Relaxed structures: TaNb2N3

In TaNb2N3, every N atom was replaced by C or P. Each began in the structure of TaNb2N3, and the atoms and the lattice relaxed within its symmetry.

TaNb2C3 (Amm2), held on the lattice of TaNb2N3, relaxed in PBE:
{"group": "Amm2", "cell": {"a": 2.888, "b": 2.958, "c": 15.369}, "sites": [["C", "2a", 0, 0, 0.111], ["C", "2a", 0, 0, 0.4438], ["C", "2a", 0, 0, 0.7785], ["Nb", "2b", 0.5, 0, 0.2221], ["Nb", "2b", 0.5, 0, 0.5557], ["Ta", "2b", 0.5, 0, 0.8889]]}
